Ca2LaMn3O7 (Pmmm)

The starting structure is that of Ba2DyCu3O7 (Pmmm), with Cu replaced by Mn, Ba replaced by Ca, and Dy replaced by La.

VASP relaxed the atoms and the lattice in PBE+U, with PBE PAW potentials (O, Ca_pv, Mn_pv, La), a 520 eV cutoff, Gaussian smearing of 0.05 eV, U = 3.9 eV on Mn d and 6×6×1 k-points along the computed cell's own vectors. r2SCAN was run once at that geometry, with no U, from the same starting spins. The spins are collinear and spin–orbit coupling is left out, so no moment has an orbital part. An atom's moment is the part within a sphere round it, so the atoms' moments needn't add up to the cell's. In a test, such moments on V to Ni lay typically 0.2 to 0.4 μB from measured ordered moments. In a test, a search of spin orders like the one below ended with antiparallel spins for three in four known antiferromagnets, and with parallel ones for seven in eight ferromagnets.

Computing times, on virtual CPUs of a shared Intel Xeon server
Method | k-points | Work | Runs | Total CPU time
PBE+U (VASP) | 6×6×1 | 1 cell of 26 atoms, relaxed | 15 | 15 h
r2SCAN (VASP) | 6×6×1 | 1 cell of 26 atoms, fixed geometry | 1 | 2.5 h
A total includes any relaxation, mostly from another method's geometry, and further runs for band edges, spin states, other properties or references, whose cells and meshes can differ.

A machine-learned potential finds that the relaxed structure, once disturbed, distorts and gains about 109 meV per atom or more. In a metal, r2SCAN tends to overstate moments. The PBE+U formation energy is against the pure elements, each relaxed by the same method but with no U on Mn. It includes the fitted corrections of Wang et al. (2021) that the Materials Project uses: −0.687 eV for each O and −1.668 eV for each Mn. In a test on known compounds, such values lay typically 0.05 eV per atom from measured enthalpies, and over 0.18 in one case of ten. It doesn't show whether the crystal is stable against other compounds.

The crystal is orthorhombic (Pmmm). Its 26-atom cell in JSON:
{"lattice_angstrom": [[3.7488, 0.0, 0.0], [0.0, 4.0843, 0.0], [0.0, 0.0, 23.531]], "species": ["O", "O", "O", "O", "O", "O", "O", "O", "O", "O", "O", "O", "O", "O", "Ca", "Ca", "Ca", "Ca", "Mn", "Mn", "Mn", "Mn", "Mn", "Mn", "La", "La"], "fractional": [[0.5, 0.5, 0.3311], [0.0, 0.5, 0.0604], [0.5, 0.0, 0.25], [0.5, 0.5, 0.1689], [0.5, 0.0, 0.4262], [0.0, 0.5, 0.4396], [0.5, 0.0, 0.0738], [0.5, 0.5, 0.8311], [0.0, 0.5, 0.5604], [0.5, 0.0, 0.75], [0.5, 0.5, 0.6689], [0.5, 0.0, 0.9262], [0.0, 0.5, 0.9396], [0.5, 0.0, 0.5738], [0.0, 0.0, 0.3338], [0.0, 0.0, 0.1662], [0.0, 0.0, 0.8338], [0.0, 0.0, 0.6662], [0.5, 0.5, 0.4169], [0.5, 0.5, 0.0831], [0.5, 0.5, 0.25], [0.5, 0.5, 0.9169], [0.5, 0.5, 0.5831], [0.5, 0.5, 0.75], [0.0, 0.0, 0.0], [0.0, 0.0, 0.5]]}

Spin moments in μB, in the same order of atoms:
PBE+U: 0.04 0.00 −0.03 0.04 −0.01 0.00 −0.01 −0.04 0.00 0.03 −0.04 0.01 0.00 0.01 −0.01 −0.01 0.01 0.01 4.23 4.23 3.93 −4.23 −4.23 −3.93 0.00 0.00
r2SCAN: 0.09 0.06 0.00 0.09 0.04 0.06 0.04 −0.09 −0.06 0.00 −0.09 −0.04 −0.06 −0.04 −0.02 −0.02 0.02 0.02 4.05 4.05 3.56 −4.05 −4.05 −3.56 0.00 0.00

Net spin moment of the 26-atom cell: PBE+U gives 0.00 μB, r2SCAN gives 0.00 μB
Formation energy: PBE+U gives −2.593 eV/atom
Volume: PBE+U gives 13.86 Å³ per atom

In PBE+U the state given has antiparallel spins that cancel, and no gap or one of under 0.1 eV. Its spins started with sizes of 5 μB on Mn. The cell was doubled to hold this order. The crystal was first relaxed from a start with parallel spins, and two other patterns of signs were then tried at that geometry. The lower lay 15 meV per atom of Mn below the first state, so it was relaxed in its turn and is the one given. The first had parallel spins, with a net moment of 26.00 μB for this cell. An order that wasn't tried may lie lower. The relaxation kept the symmetry of the atoms and their starting spins. Any distortions of under 0.02 Å were then averaged out.